Relaxed structures: ScAgGa

In ScAgGa, a fraction x of the Ga atoms was replaced by Al. Every composition used one cell of 12 atoms with 4 of these sites, and the atoms and the lattice relaxed.

ScAgGa (Amm2), relaxed in r2SCAN (our DFT code):
{"group": "Amm2", "cell": {"a": 3.195, "b": 4.468, "c": 7.733}, "sites": [["Ag", "2b", 0.5, 0, 0.3333], ["Ga", "2b", 0.5, 0, 0.6665], ["Sc", "2a", 0, 0, 0.0002]]}

ScAgGa (Amm2), relaxed in PBEsol (our DFT code):
{"group": "Amm2", "cell": {"a": 3.131, "b": 4.447, "c": 7.702}, "sites": [["Ag", "2b", 0.5, 0, 0.3333], ["Ga", "2b", 0.5, 0, 0.6665], ["Sc", "2a", 0, 0, 0.0002]]}

ScAgGa (Amm2), relaxed in optPBE-vdW (VASP):
{"group": "Amm2", "cell": {"a": 3.183, "b": 4.527, "c": 7.843}, "sites": [["Ag", "2b", 0.5, 0, 0.3333], ["Ga", "2b", 0.5, 0, 0.6665], ["Sc", "2a", 0, 0, 0.0002]]}

ScAgGa (Amm2), relaxed in r2SCAN+rVV10 (our DFT code):
{"group": "Amm2", "cell": {"a": 3.172, "b": 4.454, "c": 7.709}, "sites": [["Ag", "2b", 0.5, 0, 0.3333], ["Ga", "2b", 0.5, 0, 0.6665], ["Sc", "2a", 0, 0, 0.0002]]}

ScAgGa (Amm2), relaxed in HSE06 (our DFT code):
{"group": "Amm2", "cell": {"a": 3.223, "b": 4.481, "c": 7.75}, "sites": [["Ag", "2b", 0.5, 0, 0.3332], ["Ga", "2b", 0.5, 0, 0.6667], ["Sc", "2a", 0, 0, 0.0001]]}

Sc4Ag4AlGa3 (Imm2), relaxed in PBEsol (our DFT code):
{"group": "Imm2", "cell": {"a": 4.455, "b": 12.549, "c": 7.716}, "sites": [["Ag", "2a", 0, 0, 0.335], ["Ag", "2b", 0, 0.5, 0.3319], ["Ag", "4d", 0, 0.2529, 0.3333], ["Al", "2a", 0, 0, 0.668], ["Ga", "2b", 0, 0.5, 0.6651], ["Ga", "4d", 0, 0.245, 0.6664], ["Sc", "4d", 0, 0.1254, 0.0047], ["Sc", "4d", 0, 0.3742, 0.9957]]}

Sc4Ag4AlGa3 (Imm2), relaxed in optPBE-vdW (VASP):
{"group": "Imm2", "cell": {"a": 4.531, "b": 12.764, "c": 7.847}, "sites": [["Ag", "2a", 0, 0, 0.3307], ["Ag", "2b", 0, 0.5, 0.336], ["Ag", "4d", 0, 0.2479, 0.3333], ["Al", "2b", 0, 0.5, 0.6682], ["Ga", "2a", 0, 0, 0.6648], ["Ga", "4d", 0, 0.2562, 0.6665], ["Sc", "4d", 0, 0.1256, 0.9963], ["Sc", "4d", 0, 0.3748, 0.004]]}

Sc4Ag4AlGa3 (Imm2), relaxed in r2SCAN+rVV10 (our DFT code):
{"group": "Imm2", "cell": {"a": 4.464, "b": 12.702, "c": 7.726}, "sites": [["Ag", "2a", 0, 0, 0.3348], ["Ag", "2b", 0, 0.5, 0.3319], ["Ag", "4d", 0, 0.2526, 0.3333], ["Al", "2a", 0, 0, 0.668], ["Ga", "2b", 0, 0.5, 0.6649], ["Ga", "4d", 0, 0.2434, 0.6666], ["Sc", "4d", 0, 0.1254, 0.0046], ["Sc", "4d", 0, 0.3744, 0.9958]]}

Sc4Ag4AlGa3 (Imm2), relaxed in HSE06 (our DFT code):
{"group": "Imm2", "cell": {"a": 4.491, "b": 12.884, "c": 7.767}, "sites": [["Ag", "2a", 0, 0, 0.6651], ["Ag", "2b", 0, 0.5, 0.6685], ["Ag", "4d", 0, 0.2521, 0.6667], ["Al", "2a", 0, 0, 0.3321], ["Ga", "2b", 0, 0.5, 0.3349], ["Ga", "4d", 0, 0.2445, 0.3333], ["Sc", "4d", 0, 0.1252, 0.9963], ["Sc", "4d", 0, 0.3746, 0.0034]]}

Sc2Ag2AlGa (Amm2), relaxed in r2SCAN (our DFT code):
{"group": "Amm2", "cell": {"a": 6.388, "b": 4.49, "c": 7.768}, "sites": [["Ag", "2a", 0, 0, 0.6667], ["Ag", "2b", 0.5, 0, 0.6668], ["Al", "2b", 0.5, 0, 0.3335], ["Ga", "2a", 0, 0, 0.3334], ["Sc", "4c", 0.2479, 0, 0.9998]]}

Sc2Ag2AlGa (Amm2), relaxed in PBEsol (our DFT code):
{"group": "Amm2", "cell": {"a": 6.278, "b": 4.467, "c": 7.734}, "sites": [["Ag", "2a", 0, 0, 0.6667], ["Ag", "2b", 0.5, 0, 0.6667], ["Al", "2b", 0.5, 0, 0.3335], ["Ga", "2a", 0, 0, 0.3334], ["Sc", "4c", 0.2474, 0, 0.9999]]}

Sc2Ag2AlGa (Amm2), relaxed in optPBE-vdW (VASP):
{"group": "Amm2", "cell": {"a": 6.387, "b": 4.538, "c": 7.857}, "sites": [["Ag", "2a", 0, 0, 0.6667], ["Ag", "2b", 0.5, 0, 0.6667], ["Al", "2b", 0.5, 0, 0.3335], ["Ga", "2a", 0, 0, 0.3334], ["Sc", "4c", 0.2482, 0, 0.9999]]}

Sc2Ag2AlGa (Amm2), relaxed in r2SCAN+rVV10 (our DFT code):
{"group": "Amm2", "cell": {"a": 6.348, "b": 4.478, "c": 7.746}, "sites": [["Ag", "2a", 0, 0, 0.6667], ["Ag", "2b", 0.5, 0, 0.6668], ["Al", "2b", 0.5, 0, 0.3335], ["Ga", "2a", 0, 0, 0.3334], ["Sc", "4c", 0.2478, 0, 0.9998]]}

Sc2Ag2AlGa (Amm2), relaxed in HSE06 (our DFT code):
{"group": "Amm2", "cell": {"a": 6.435, "b": 4.502, "c": 7.783}, "sites": [["Ag", "2a", 0, 0, 0.6667], ["Ag", "2b", 0.5, 0, 0.6669], ["Al", "2b", 0.5, 0, 0.3334], ["Ga", "2a", 0, 0, 0.3333], ["Sc", "4c", 0.2487, 0, 0.9999]]}

Sc4Ag4Al3Ga (Imm2), relaxed in PBEsol (our DFT code):
{"group": "Imm2", "cell": {"a": 4.476, "b": 12.593, "c": 7.75}, "sites": [["Ag", "2a", 0, 0, 0.6649], ["Ag", "2b", 0, 0.5, 0.6683], ["Ag", "4d", 0, 0.253, 0.6668], ["Al", "2a", 0, 0, 0.3319], ["Al", "4d", 0, 0.246, 0.3336], ["Ga", "2b", 0, 0.5, 0.3349], ["Sc", "4d", 0, 0.1241, 0.995], ["Sc", "4d", 0, 0.3755, 0.0047]]}

Sc4Ag4Al3Ga (Imm2), relaxed in optPBE-vdW (VASP):
{"group": "Imm2", "cell": {"a": 4.543, "b": 12.814, "c": 7.863}, "sites": [["Ag", "2a", 0, 0, 0.3362], ["Ag", "2b", 0, 0.5, 0.3305], ["Ag", "4d", 0, 0.2523, 0.3333], ["Al", "2a", 0, 0, 0.6683], ["Al", "4d", 0, 0.2449, 0.6665], ["Ga", "2b", 0, 0.5, 0.6648], ["Sc", "4d", 0, 0.1244, 0.0046], ["Sc", "4d", 0, 0.3753, 0.9957]]}

Sc4Ag4Al3Ga (Imm2), relaxed in r2SCAN+rVV10 (our DFT code):
{"group": "Imm2", "cell": {"a": 4.488, "b": 12.73, "c": 7.763}, "sites": [["Ag", "2a", 0, 0, 0.6649], ["Ag", "2b", 0, 0.5, 0.6684], ["Ag", "4d", 0, 0.253, 0.6668], ["Al", "2a", 0, 0, 0.3318], ["Al", "4d", 0, 0.2447, 0.3335], ["Ga", "2b", 0, 0.5, 0.3351], ["Sc", "4d", 0, 0.1243, 0.9946], ["Sc", "4d", 0, 0.3755, 0.005]]}

Sc4Ag4Al3Ga (Imm2), relaxed in HSE06 (our DFT code):
{"group": "Imm2", "cell": {"a": 4.511, "b": 12.89, "c": 7.798}, "sites": [["Ag", "2a", 0, 0, 0.6647], ["Ag", "2b", 0, 0.5, 0.6688], ["Ag", "4d", 0, 0.2525, 0.6669], ["Al", "2a", 0, 0, 0.3319], ["Al", "4d", 0, 0.2457, 0.3334], ["Ga", "2b", 0, 0.5, 0.3348], ["Sc", "4d", 0, 0.1245, 0.9954], ["Sc", "4d", 0, 0.3752, 0.0042]]}

ScAgAl (Amm2), relaxed in PBEsol (our DFT code):
{"group": "Amm2", "cell": {"a": 3.152, "b": 4.488, "c": 7.77}, "sites": [["Ag", "2b", 0.5, 0, 0.3333], ["Al", "2b", 0.5, 0, 0.6666], ["Sc", "2a", 0, 0, 0.0002]]}

ScAgAl (Amm2), relaxed in optPBE-vdW (VASP):
{"group": "Amm2", "cell": {"a": 3.208, "b": 4.55, "c": 7.875}, "sites": [["Ag", "2b", 0.5, 0, 0.3333], ["Al", "2b", 0.5, 0, 0.6666], ["Sc", "2a", 0, 0, 0.0002]]}

ScAgAl (Amm2), relaxed in r2SCAN+rVV10 (our DFT code):
{"group": "Amm2", "cell": {"a": 3.185, "b": 4.501, "c": 7.785}, "sites": [["Ag", "2b", 0.5, 0, 0.3332], ["Al", "2b", 0.5, 0, 0.6666], ["Sc", "2a", 0, 0, 0.0002]]}

ScAgAl (Amm2), relaxed in HSE06 (our DFT code):
{"group": "Amm2", "cell": {"a": 3.224, "b": 4.522, "c": 7.815}, "sites": [["Ag", "2b", 0.5, 0, 0.3331], ["Al", "2b", 0.5, 0, 0.6666], ["Sc", "2a", 0, 0, 0.0002]]}
